Relaxed structures: MgBeSn2As4

In MgBeSn2As4, a fraction x of the Sn atoms was replaced by Pb. Every composition used one cell of 8 atoms with 2 of these sites, and the atoms and the lattice relaxed.

MgBeSn2As4 (I-4), relaxed in PBEsol (GPAW):
{"group": "I-4", "cell": {"a": 5.784, "c": 11.756}, "sites": [["As", "8g", 0.2205, 0.274, 0.8655], ["Be", "2d", 0, 0.5, 0.75], ["Mg", "2a", 0, 0, 0], ["Sn", "2b", 0, 0, 0.5], ["Sn", "2c", 0, 0.5, 0.25]]}

MgBeSn2As4 (I-4), relaxed in mBEEF (VASP):
{"group": "I-4", "cell": {"a": 5.811, "c": 11.756}, "sites": [["As", "8g", 0.2214, 0.2731, 0.8659], ["Be", "2d", 0, 0.5, 0.75], ["Mg", "2a", 0, 0, 0], ["Sn", "2b", 0, 0, 0.5], ["Sn", "2c", 0, 0.5, 0.25]]}

MgBeSn2As4 (I-4), relaxed in PBE0 (VASP):
{"group": "I-4", "cell": {"a": 5.793, "c": 11.734}, "sites": [["As", "8g", 0.2229, 0.2731, 0.8658], ["Be", "2d", 0, 0.5, 0.75], ["Mg", "2a", 0, 0, 0], ["Sn", "2b", 0, 0, 0.5], ["Sn", "2c", 0, 0.5, 0.25]]}

MgBeSnPbAs4 (I-4), relaxed in PBEsol (GPAW):
{"group": "I-4", "cell": {"a": 5.797, "c": 11.985}, "sites": [["As", "8g", 0.2137, 0.2673, 0.8625], ["Be", "2d", 0, 0.5, 0.75], ["Mg", "2a", 0, 0, 0], ["Pb", "2b", 0, 0, 0.5], ["Sn", "2c", 0, 0.5, 0.25]]}

MgBeSnPbAs4 (I-4), relaxed in mBEEF (VASP):
{"group": "I-4", "cell": {"a": 5.825, "c": 11.974}, "sites": [["As", "8g", 0.2153, 0.267, 0.8632], ["Be", "2d", 0, 0.5, 0.75], ["Mg", "2a", 0, 0, 0], ["Pb", "2b", 0, 0, 0.5], ["Sn", "2c", 0, 0.5, 0.25]]}

MgBeSnPbAs4 (I-4), relaxed in HSE06 (VASP):
{"group": "I-4", "cell": {"a": 5.815, "c": 11.955}, "sites": [["As", "8g", 0.2163, 0.2668, 0.863], ["Be", "2d", 0, 0.5, 0.75], ["Mg", "2a", 0, 0, 0], ["Pb", "2b", 0, 0, 0.5], ["Sn", "2c", 0, 0.5, 0.25]]}

MgBeSnPbAs4 (I-4), relaxed in PBE0 (VASP):
{"group": "I-4", "cell": {"a": 5.811, "c": 11.943}, "sites": [["As", "8g", 0.2166, 0.2668, 0.8631], ["Be", "2d", 0, 0.5, 0.75], ["Mg", "2a", 0, 0, 0], ["Pb", "2b", 0, 0, 0.5], ["Sn", "2c", 0, 0.5, 0.25]]}

MgBePb2As4 (I-4), relaxed in PBEsol (GPAW):
{"group": "I-4", "cell": {"a": 5.85, "c": 12.062}, "sites": [["As", "8g", 0.2067, 0.2757, 0.8653], ["Be", "2d", 0, 0.5, 0.75], ["Mg", "2a", 0, 0, 0], ["Pb", "2b", 0, 0, 0.5], ["Pb", "2c", 0, 0.5, 0.25]]}

MgBePb2As4 (I-4), relaxed in mBEEF (VASP):
{"group": "I-4", "cell": {"a": 5.876, "c": 12.029}, "sites": [["As", "8g", 0.2087, 0.2747, 0.8657], ["Be", "2d", 0, 0.5, 0.75], ["Mg", "2a", 0, 0, 0], ["Pb", "2b", 0, 0, 0.5], ["Pb", "2c", 0, 0.5, 0.25]]}

MgBePb2As4 (I-4), relaxed in HSE06 (VASP):
{"group": "I-4", "cell": {"a": 5.868, "c": 12.024}, "sites": [["As", "8g", 0.2095, 0.2746, 0.8656], ["Be", "2d", 0, 0.5, 0.75], ["Mg", "2a", 0, 0, 0], ["Pb", "2b", 0, 0, 0.5], ["Pb", "2c", 0, 0.5, 0.25]]}

MgBePb2As4 (I-4), relaxed in PBE0 (VASP):
{"group": "I-4", "cell": {"a": 5.864, "c": 12.007}, "sites": [["As", "8g", 0.21, 0.2745, 0.8656], ["Be", "2d", 0, 0.5, 0.75], ["Mg", "2a", 0, 0, 0], ["Pb", "2b", 0, 0, 0.5], ["Pb", "2c", 0, 0.5, 0.25]]}
